Relaxed structures: TiRh3

In TiRh3, one Ti atom in 8 was replaced by Fe or Cu. All runs used one cell of 32 atoms, in which the atoms and the lattice relaxed.

Fe substituting for Ti in TiRh3 (Pm-3m), 1 in 8, spin-polarized, relaxed in r2SCAN:
{"group": "Pm-3m", "cell": {"a": 7.631}, "sites": [["Fe", "1a", 0, 0, 0], ["Rh", "12i", 0, 0.2486, 0.2486], ["Rh", "12j", 0.25, 0.25, 0.5], ["Ti", "1b", 0.5, 0.5, 0.5], ["Ti", "3c", 0, 0.5, 0.5], ["Ti", "3d", 0, 0, 0.5]]}

Fe substituting for Ti in TiRh3 (Pm-3m), 1 in 8, spin-polarized, relaxed in PBEsol:
{"group": "Pm-3m", "cell": {"a": 7.585}, "sites": [["Fe", "1a", 0, 0, 0], ["Rh", "12i", 0, 0.2477, 0.2477], ["Rh", "12j", 0.2498, 0.2498, 0.5], ["Ti", "1b", 0.5, 0.5, 0.5], ["Ti", "3c", 0, 0.5, 0.5], ["Ti", "3d", 0, 0, 0.5]]}

Cu substituting for Ti in TiRh3 (Pm-3m), 1 in 8, relaxed in r2SCAN:
{"group": "Pm-3m", "cell": {"a": 7.628}, "sites": [["Cu", "1a", 0, 0, 0], ["Rh", "12i", 0, 0.2485, 0.2485], ["Rh", "12j", 0.2504, 0.2504, 0.5], ["Ti", "1b", 0.5, 0.5, 0.5], ["Ti", "3c", 0, 0.5, 0.5], ["Ti", "3d", 0, 0, 0.5]]}

Cu substituting for Ti in TiRh3 (Pm-3m), 1 in 8, relaxed in PBEsol:
{"group": "Pm-3m", "cell": {"a": 7.587}, "sites": [["Cu", "1a", 0, 0, 0], ["Rh", "12i", 0, 0.2486, 0.2486], ["Rh", "12j", 0.2503, 0.2503, 0.5], ["Ti", "1b", 0.5, 0.5, 0.5], ["Ti", "3c", 0, 0.5, 0.5], ["Ti", "3d", 0, 0, 0.5]]}
